La2Ru6SiGe3 (P-6m2)

La2Ru6SiGe3 was built from LaRu3Ge2 (P63/mcm; itself made from LaRu3Si2 by substitution) by replacing 25% of the Ge by Si in an ordered pattern.

Structure relaxed by PBEsol in the program GPAW. Relaxed separately: the machine-learned potential PET-OMAD-S.

Computing times, on virtual CPUs of a shared server
Method | k-points | One run
PBEsol (GPAW) | 7×7×4 | 2.9 min on 6 CPUs
PET-OMAD-S | n/a | under 1 s on 1 CPU
One run is the wall time to compute the 12-atom cell from scratch, at fixed geometry with those k-points, plus any analysis of its bands, orbitals and charges, which differs between methods.

The density of states is a broadened average over interpolated bands, and can be 20% or more from the value at the Fermi level itself.

The crystal is hexagonal, P-6m2 (No. 187), with a = 5.613 Å, c = 7.460 Å. Its sites are Si 1e (2/3, 1/3, 0); Ge 1f (2/3, 1/3, 1/2), 1c (1/3, 2/3, 0), 1d (1/3, 2/3, 1/2); Ru 6n (0.5015, 0.0029, 0.246); La 1a (0, 0, 0), 1b (0, 0, 1/2).

At 0 K, PET-OMAD-S finds it unstable, with imaginary vibration at the zone centre (down to 51i cm⁻¹).

Property | Method and value
Formation energy (eV/atom) | PBEsol gives −0.484, PET-OMAD-S gives −0.472
Volume per atom (Å³) | PBEsol gives 16.97, PET-OMAD-S gives 16.95
Density of states within 0.4 eV of E_F (states/eV per atom) | PBEsol gives 0.89

It has no band gap in PBEsol, and the states at the Fermi level are mainly Ru d.